Relaxed structures: NaTl

The Na and Tl atoms of NaTl were arranged in different patterns on the sites that they share. All patterns used one cell of 8 atoms, and the atoms and the lattice relaxed.

NaTl (I41/amd), relaxed in PBE (GPAW) (doubtful: the k-mesh, or the interpolation on it, may be too coarse):
{"group": "I4_1/amd", "origin": 2, "cell": {"a": 5.507, "c": 7.366}, "sites": [["Na", "4b", 0, 0.25, 0.375], ["Tl", "4a", 0, 0.25, 0.875]]}

NaTl (P4/mmm), Pm-3m order, relaxed in PBE (GPAW):
{"group": "P4/mmm", "cell": {"a": 3.84, "c": 3.86}, "sites": [["Na", "1a", 0, 0, 0], ["Tl", "1d", 0.5, 0.5, 0.5]]}

NaTl (P4/mmm), P4/mmm order, relaxed in PBE (GPAW):
{"group": "P4/mmm", "cell": {"a": 5.394, "c": 8.302}, "sites": [["Na", "2f", 0, 0.5, 0], ["Na", "2g", 0, 0, 0.2745], ["Tl", "2e", 0, 0.5, 0.5], ["Tl", "2h", 0.5, 0.5, 0.2578]]}

NaTl (Cmmm), relaxed in PBE (GPAW):
{"group": "Cmmm", "cell": {"a": 4.557, "b": 5.039, "c": 5.018}, "sites": [["Na", "2a", 0, 0, 0], ["Tl", "2c", 0, 0.5, 0.5]]}
